Relaxed structures: CaAcOsO6

In CaAcOsO6, one O atom in 18 was replaced by N, S or Br. All runs used one cell of 27 atoms, in which the atoms and the lattice relaxed.

CaAcOsO6 (P312), spin-polarized, relaxed in r2SCAN:
{"group": "P312", "cell": {"a": 5.555, "c": 5.149}, "sites": [["Ac", "1d", "1/3", "2/3", 0.5], ["Ca", "1a", 0, 0, 0], ["O", "6l", 0.388, 0.0565, 0.7901], ["Os", "1e", "2/3", "1/3", 0]]}

CaAcOsO6 (P312), spin-polarized, relaxed in PBEsol:
{"group": "P312", "cell": {"a": 5.529, "c": 5.111}, "sites": [["Ac", "1d", "1/3", "2/3", 0.5], ["Ca", "1a", 0, 0, 0], ["O", "6l", 0.3868, 0.0546, 0.7887], ["Os", "1e", "2/3", "1/3", 0]]}

S substituting for O in CaAcOsO6 (P312), 1 in 18, spin-polarized, relaxed in r2SCAN:
27
Lattice="5.3915 0.2381 5.0734 -2.8581 5.032 5.4682 -2.9318 -4.6876 5.1077" pbc="T T T"
S 1.935 0.491 3.586
O -0.87 -1.729 3.879
O -1.501 1.642 4.246
Ca -0.288 0.019 5.194
Os -2.925 1.847 5.469
O -1.632 -2.936 6.015
O 0.691 -1.804 6.081
O 3.744 0.72 6.342
O -2.239 0.305 6.386
O 1.228 1.174 6.406
O -1.927 3.062 6.44
Ac -3.057 -1.702 7.736
Ac 2.405 -0.81 7.683
Ac 0.344 3.052 7.702
O 1.473 0.93 9.257
O -3.74 0.636 9.379
O -1.447 1.993 9.383
O 1.28 -2.318 9.486
O 1.832 3.544 9.523
O -1.414 -1.461 9.694
Os -0.27 -2.766 10.383
Os -2.973 1.944 10.408
Ca -5.697 0.407 10.557
Ca -0.268 0.414 10.566
O -2.307 0.629 11.524
O 1.009 2.096 11.596
O 0.054 -1.407 11.848

S substituting for O in CaAcOsO6 (P312), 1 in 18, spin-polarized, relaxed in PBEsol:
27
Lattice="5.3609 0.2319 5.0044 -2.8076 4.9722 5.354 -2.9083 -4.6867 5.0367" pbc="T T T"
S 1.972 0.489 3.526
O -0.872 -1.764 3.793
O -1.384 1.731 4.241
Ca -0.281 -0.014 5.074
Os -2.901 1.826 5.397
O -1.624 -2.99 5.938
O 0.692 -1.807 5.983
O -2.212 0.33 6.313
O 3.766 0.717 6.252
O 1.226 1.104 6.319
O -2 3.089 6.384
Ac 2.436 -0.928 7.481
Ac 0.343 3.008 7.514
Ac -3.001 -1.728 7.64
O 1.582 0.895 9.133
O -3.658 0.516 9.173
O -1.37 1.903 9.175
O 1.288 -2.269 9.337
O 1.76 3.477 9.371
O -1.41 -1.49 9.566
Os -0.249 -2.806 10.245
Os -2.907 1.851 10.208
Ca -5.637 0.377 10.263
Ca -0.209 0.355 10.383
O -2.226 0.556 11.353
O 0.956 2.07 11.46
O 0.05 -1.461 11.699

Br substituting for O in CaAcOsO6 (P312), 1 in 18, spin-polarized, relaxed in r2SCAN:
27
Lattice="5.4095 0.2435 5.1143 -2.89 5.0627 5.5385 -2.9332 -4.6523 5.1322" pbc="T T T"
Br 1.857 0.427 3.531
O -0.856 -1.727 3.891
O -1.502 1.676 4.309
Ca -2.837 -4.547 5.149
Ca -0.384 -0.012 5.299
O -1.599 -2.847 6.063
O 0.759 -1.789 6.097
O -2.289 0.369 6.447
O 3.735 0.659 6.417
O 1.181 1.187 6.421
O -1.952 3.123 6.483
Ac 2.382 -0.84 7.775
Ac 0.305 2.963 7.791
Ac -3.053 -1.442 7.938
O 1.453 1.011 9.296
O -3.79 0.66 9.469
O -1.473 2.004 9.451
O 1.317 -2.291 9.584
O 1.843 3.634 9.565
O -1.313 -1.405 9.702
Os -2.995 1.989 10.516
Os -0.215 -2.685 10.588
Ca -0.278 0.467 10.64
Os 2.458 2.177 10.595
O -2.335 0.644 11.601
O 1 2.157 11.647
O 0.065 -1.385 11.963

Br substituting for O in CaAcOsO6 (P312), 1 in 18, spin-polarized, relaxed in PBEsol:
27
Lattice="5.3898 0.2459 5.0754 -2.8291 4.9988 5.4485 -2.9099 -4.6471 5.0776" pbc="T T T"
Br 1.873 0.443 3.492
O -0.851 -1.732 3.83
O -1.397 1.719 4.278
Ca -2.798 -4.561 5.068
Ca -0.377 -0.029 5.224
O -1.608 -2.868 6
O 0.755 -1.791 6.027
O -2.301 0.355 6.367
O 3.761 0.663 6.367
O 1.221 1.135 6.354
O -1.952 3.087 6.447
Ac 2.441 -0.94 7.604
Ac 0.336 2.925 7.689
Ac -2.991 -1.524 7.843
O 1.528 0.991 9.211
O -3.711 0.578 9.303
O -1.392 1.919 9.3
O 1.841 3.589 9.443
O 1.335 -2.303 9.462
O -1.284 -1.424 9.629
Os -2.93 1.911 10.358
Os -0.178 -2.696 10.479
Os 2.47 2.141 10.488
Ca -0.209 0.46 10.562
O -2.274 0.57 11.468
O 0.962 2.209 11.551
O 0.108 -1.408 11.854
